Relaxed structures: Cd2SnSe4

In Cd2SnSe4, one Se atom in 20 was replaced by Br or Sb. All runs used one cell of 35 atoms, in which the atoms and the lattice relaxed.

Cd2SnSe4 (I-42m), relaxed in HSE06:
{"group": "I-42m", "cell": {"a": 6.146, "c": 11.275}, "sites": [["Cd", "4d", 0, 0.5, 0.25], ["Se", "8i", 0.2472, 0.2472, 0.6129], ["Sn", "2a", 0, 0, 0]]}

Cd2SnSe4 (I-42m), relaxed in PBEsol:
{"group": "I-42m", "cell": {"a": 5.978, "c": 11.24}, "sites": [["Cd", "4d", 0, 0.5, 0.25], ["Se", "8i", 0.2356, 0.2356, 0.6099], ["Sn", "2a", 0, 0, 0]]}

Cd2SnSe4 (I-42m), relaxed in HSEsol:
{"group": "I-42m", "cell": {"a": 6.006, "c": 11.183}, "sites": [["Cd", "4d", 0, 0.5, 0.25], ["Se", "8i", 0.2412, 0.2412, 0.6112], ["Sn", "2a", 0, 0, 0]]}

Br substituting for Se in Cd2SnSe4 (I-42m), 1 in 20, spin-polarized, relaxed in HSE06:
35
Lattice="3.0621 9.153 5.6894 -9.1711 3.0617 5.6647 -3.0078 -9.2143 5.7568" pbc="T T T"
Cd -3.039 0.006 2.93
Cd -0.016 3.07 2.867
Se -4.544 -1.547 4.496
Se -1.437 1.485 4.466
Se 1.522 4.537 4.486
Sn -2.998 3.052 5.71
Sn -2.981 -3.1 5.76
Se -7.67 4.734 6.831
Se 1.402 7.661 6.879
Se -4.554 -4.65 7.025
Se -7.608 -1.575 6.994
Se -4.562 1.499 6.988
Se -1.459 4.581 7.038
Se -1.422 -1.588 7.077
Cd -9.351 -0.052 8.288
Cd -6.057 3.258 8.288
Cd -6.059 -3.088 8.599
Cd -3.036 -0.057 8.578
Cd 0.046 2.999 8.571
Cd -3.005 6.058 8.64
Br -7.851 1.748 9.709
Se -4.474 -1.641 10.144
Se -10.607 -1.548 10.069
Se -1.537 1.527 10.114
Se -4.561 4.447 10.116
Se -4.581 10.685 10.106
Se -7.57 -4.609 10.198
Sn 0.008 -0.017 11.408
Sn -6.097 6.017 11.399
Sn -6.062 -0.083 11.495
Se -7.598 4.469 12.741
Se -4.452 1.488 12.814
Se -7.596 -1.7 12.854
Cd -9.109 -0.108 14.329
Cd -6.014 2.989 14.324

Br substituting for Se in Cd2SnSe4 (I-42m), 1 in 20, spin-polarized, relaxed in PBEsol:
35
Lattice="2.9529 8.8924 5.6831 -8.9132 2.99 5.6706 -2.9231 -8.9285 5.725" pbc="T T T"
Cd -2.962 0.027 2.909
Cd -0.028 2.986 2.866
Se -4.5 -1.417 4.497
Se -1.341 1.378 4.49
Se 1.377 4.51 4.507
Sn -2.916 -2.993 5.738
Sn -2.928 2.974 5.698
Se -7.377 4.686 6.833
Se -4.516 1.393 6.948
Se 1.281 7.383 6.861
Se -4.516 -4.58 6.955
Se -7.318 -1.43 6.951
Se -1.325 -1.442 6.998
Se -1.374 4.541 6.993
Cd -9.085 -0.05 8.309
Cd -5.86 3.18 8.315
Cd -2.951 -0.042 8.55
Cd -5.893 -2.991 8.563
Cd 0.025 2.938 8.554
Cd -2.963 5.904 8.605
Br -7.642 1.732 9.799
Se -4.268 -1.667 10.137
Se -10.239 -1.544 10.108
Se -1.579 1.572 10.125
Se -4.403 10.323 10.142
Se -7.443 -4.375 10.196
Se -4.376 4.281 10.159
Sn -5.892 -0.071 11.44
Sn 0 0.009 11.384
Sn -5.954 5.887 11.381
Se -4.282 1.569 12.72
Se -7.484 4.312 12.687
Se -7.506 -1.684 12.76
Cd -8.877 -0.053 14.288
Cd -5.875 2.936 14.282

Br substituting for Se in Cd2SnSe4 (I-42m), 1 in 20, spin-polarized, relaxed in r2SCAN:
35
Lattice="3.0251 9.0788 5.6912 -9.1036 3.0496 5.6695 -2.975 -9.1373 5.7569" pbc="T T T"
Cd -3.019 0.01 2.924
Cd -0.022 3.043 2.871
Se -4.526 -1.511 4.509
Se -1.412 1.45 4.482
Se 1.48 4.524 4.503
Sn -2.982 3.031 5.714
Sn -2.951 -3.073 5.762
Se -7.59 4.739 6.827
Se 1.355 7.58 6.869
Se -4.537 -4.636 7.012
Se -7.519 -1.528 6.989
Se -4.557 1.468 6.986
Se -1.433 4.573 7.031
Se -1.382 -1.548 7.067
Cd -9.274 -0.035 8.292
Cd -6.01 3.246 8.298
Cd -6.009 -3.063 8.595
Cd -3.014 -0.056 8.577
Cd 0.047 2.982 8.573
Cd -2.994 6.014 8.643
Br -7.833 1.792 9.735
Se -10.49 -1.537 10.087
Se -1.55 1.543 10.125
Se -4.511 4.394 10.141
Se -4.539 10.586 10.132
Se -7.53 -4.544 10.211
Se -4.418 -1.65 10.156
Sn 0.006 -0.008 11.412
Sn -6.059 5.98 11.406
Sn -6.027 -0.077 11.481
Se -7.57 4.42 12.737
Se -7.567 -1.7 12.846
Se -4.408 1.503 12.796
Cd -9.041 -0.093 14.335
Cd -5.974 2.969 14.325

Br substituting for Se in Cd2SnSe4 (I-42m), 1 in 20, spin-polarized, relaxed in HSEsol:
35
Lattice="2.976 8.9353 5.641 -8.9611 3.0022 5.6208 -2.9301 -8.9888 5.7013" pbc="T T T"
Cd -0.023 2.997 2.844
Cd -2.972 0.011 2.893
Se -1.378 1.414 4.447
Se -4.475 -1.47 4.469
Se 1.44 4.475 4.466
Sn -2.912 -3.022 5.706
Sn -2.938 2.983 5.659
Se -7.455 4.673 6.771
Se 1.325 7.445 6.809
Se -4.487 -4.574 6.937
Se -7.387 -1.485 6.918
Se -4.5 1.431 6.915
Se -1.353 -1.503 6.986
Se -1.401 4.516 6.956
Cd -9.122 -0.034 8.236
Cd -5.916 3.185 8.239
Cd -5.917 -3.01 8.516
Cd -2.965 -0.05 8.5
Cd 0.039 2.938 8.496
Cd -2.954 5.921 8.557
Br -7.715 1.766 9.681
Se -10.317 -1.526 10.01
Se -1.542 1.537 10.047
Se -4.455 10.407 10.049
Se -7.432 -4.452 10.123
Se -4.323 -1.645 10.072
Se -4.429 4.316 10.06
Sn 0.006 -0.005 11.311
Sn -5.967 5.895 11.301
Sn -5.923 -0.079 11.371
Se -7.472 4.346 12.611
Se -7.468 -1.678 12.708
Se -4.328 1.502 12.663
Cd -8.904 -0.08 14.198
Cd -5.889 2.931 14.19

Sb substituting for Se in Cd2SnSe4 (I-42m), 1 in 20, spin-polarized, relaxed in HSE06:
35
Lattice="3.1775 9.241 5.6202 -9.2152 2.9924 5.592 -3.1169 -9.3087 5.6954" pbc="T T T"
Cd 0.039 3.079 2.807
Cd -3.053 -0.053 2.852
Se -1.445 1.475 4.346
Se -1.6 -4.764 4.371
Se -4.592 -1.576 4.418
Sn -3.001 3.033 5.623
Sn -3.083 -3.178 5.686
Se -7.669 4.611 6.76
Se 1.541 7.676 6.8
Se -4.567 1.501 6.907
Se -1.423 4.57 6.89
Se -4.649 -4.698 6.983
Se -7.739 -1.63 6.951
Se -1.487 -1.65 6.954
Cd -9.439 -0.152 8.399
Cd 0.022 2.957 8.436
Cd -6.049 3.196 8.364
Cd -6.181 -3.137 8.519
Cd -3.066 -0.082 8.467
Cd -2.921 6.134 8.465
Sb -7.805 1.598 9.87
Se -4.497 10.689 9.933
Se -4.591 -1.624 10.016
Se -1.522 1.465 9.997
Se -4.441 4.544 9.975
Se -7.617 7.577 9.969
Se -7.69 -4.723 10.058
Sn -6.049 6.036 11.249
Sn -6.131 -0.06 11.336
Sn 0.038 -0.068 11.3
Se -7.579 4.43 12.513
Se -7.608 -1.707 12.617
Se -4.502 1.421 12.63
Cd -9.176 -0.195 14.134
Cd -6.039 2.957 14.146

Sb substituting for Se in Cd2SnSe4 (I-42m), 1 in 20, spin-polarized, relaxed in PBEsol:
35
Lattice="3.0853 8.9402 5.5954 -8.9346 2.8875 5.5722 -3.0239 -9.0201 5.6923" pbc="T T T"
Cd -2.966 -0.076 2.821
Cd 0.052 2.96 2.794
Se -4.52 -1.465 4.442
Se -1.321 1.324 4.356
Se 1.483 4.496 4.4
Sn -2.913 2.915 5.602
Sn -2.983 -3.099 5.666
Se -7.343 4.514 6.699
Se 1.434 7.331 6.725
Se -1.297 4.479 6.818
Se -4.573 -4.642 6.934
Se -7.426 -1.509 6.914
Se -1.365 -1.54 6.909
Se -4.509 1.364 6.86
Cd -9.119 -0.115 8.405
Cd 0.024 2.852 8.404
Cd -5.887 3.05 8.376
Cd -2.828 5.934 8.416
Cd -5.989 -3.056 8.501
Cd -2.979 -0.09 8.452
Se -4.275 10.247 9.928
Se -10.392 -1.806 9.954
Se -4.413 -1.623 10.035
Se -1.533 1.475 10.004
Sb -7.749 1.739 9.98
Se -4.211 4.308 9.968
Se -7.531 -4.515 10.078
Sn -5.841 5.826 11.206
Sn 0.049 -0.089 11.274
Sn -6 -0.011 11.278
Se -7.401 4.179 12.43
Se -7.446 -1.744 12.526
Se -4.281 1.431 12.545
Cd -8.893 -0.225 14.094
Cd -5.84 2.83 14.109

Sb substituting for Se in Cd2SnSe4 (I-42m), 1 in 20, spin-polarized, relaxed in r2SCAN:
35
Lattice="3.1558 9.1707 5.6181 -9.1471 2.9679 5.5898 -3.0943 -9.2404 5.6966" pbc="T T T"
Cd -3.031 -0.059 2.847
Cd 0.042 3.048 2.806
Se -4.578 -1.544 4.432
Se -1.413 1.437 4.357
Se 1.567 4.565 4.388
Sn -2.98 3.01 5.621
Sn -3.058 -3.161 5.685
Se -7.586 4.594 6.743
Se 1.507 7.589 6.779
Se -7.657 -1.593 6.939
Se -1.453 -1.619 6.948
Se -4.557 1.468 6.896
Se -1.387 4.558 6.873
Se -4.634 -4.691 6.972
Cd -9.364 -0.143 8.402
Cd 0.02 2.935 8.434
Cd -6.007 3.167 8.372
Cd -6.136 -3.116 8.515
Cd -3.047 -0.083 8.467
Cd -2.897 6.091 8.459
Sb -7.789 1.631 9.893
Se -4.438 10.579 9.943
Se -10.708 -1.784 9.967
Se -4.54 -1.633 10.026
Se -1.531 1.474 10.007
Se -4.375 4.484 9.984
Se -7.657 -4.666 10.069
Sn -5.996 5.986 11.246
Sn -6.097 -0.053 11.324
Sn 0.039 -0.072 11.298
Se -7.538 4.37 12.503
Se -7.575 -1.723 12.597
Se -4.444 1.427 12.613
Cd -9.106 -0.202 14.134
Cd -5.99 2.926 14.147

Sb substituting for Se in Cd2SnSe4 (I-42m), 1 in 20, spin-polarized, relaxed in HSEsol:
35
Lattice="3.1077 9.0122 5.5724 -8.9879 2.9101 5.5438 -3.0449 -9.0848 5.6556" pbc="T T T"
Cd -2.977 -0.064 2.824
Cd 0.045 2.995 2.784
Se -1.365 1.387 4.329
Se -4.514 -1.507 4.405
Se 1.528 4.501 4.362
Sn -3.004 -3.111 5.64
Sn -2.925 2.949 5.576
Se -7.435 4.524 6.678
Se 1.471 7.44 6.713
Se -4.493 1.421 6.834
Se -1.341 4.485 6.808
Se -4.57 -4.628 6.91
Se -7.513 -1.557 6.878
Se -1.41 -1.579 6.881
Cd -9.203 -0.142 8.338
Cd -5.904 3.107 8.306
Cd -2.992 -0.085 8.403
Cd 0.027 2.876 8.368
Cd -2.84 5.979 8.389
Cd -6.034 -3.068 8.452
Sb -7.683 1.633 9.843
Se -10.504 -1.78 9.895
Se -1.515 1.459 9.939
Se -4.279 4.383 9.911
Se -4.338 10.374 9.871
Se -7.54 -4.581 10.004
Se -4.455 -1.617 9.958
Sn 0.042 -0.076 11.215
Sn -5.998 -0.047 11.24
Sn -5.887 5.874 11.155
Se -7.418 4.263 12.386
Se -7.456 -1.715 12.489
Se -4.347 1.411 12.506
Cd -8.949 -0.207 14.023
Cd -5.884 2.868 14.037
